Relaxed structures: SnSO5

In SnSO5, every S atom was replaced by Se or Te. Each began in the structure of SnSO5, and the atoms and the lattice relaxed within its symmetry.

SnSeO5 (Pnma), held on the lattice of SnSO5, relaxed in PBE:
{"group": "Pnma", "cell": {"a": 11.696, "b": 5.435, "c": 6.869}, "sites": [["O", "4a", 0, 0, 0], ["O", "4c", 0.1135, 0.75, 0.2912], ["O", "4c", 0.2016, 0.25, 0.0251], ["O", "8d", 0.1142, 0.0114, 0.6192], ["Se", "4c", 0.1578, 0.75, 0.5193], ["Sn", "4c", 0.055, 0.25, 0.8363]]}
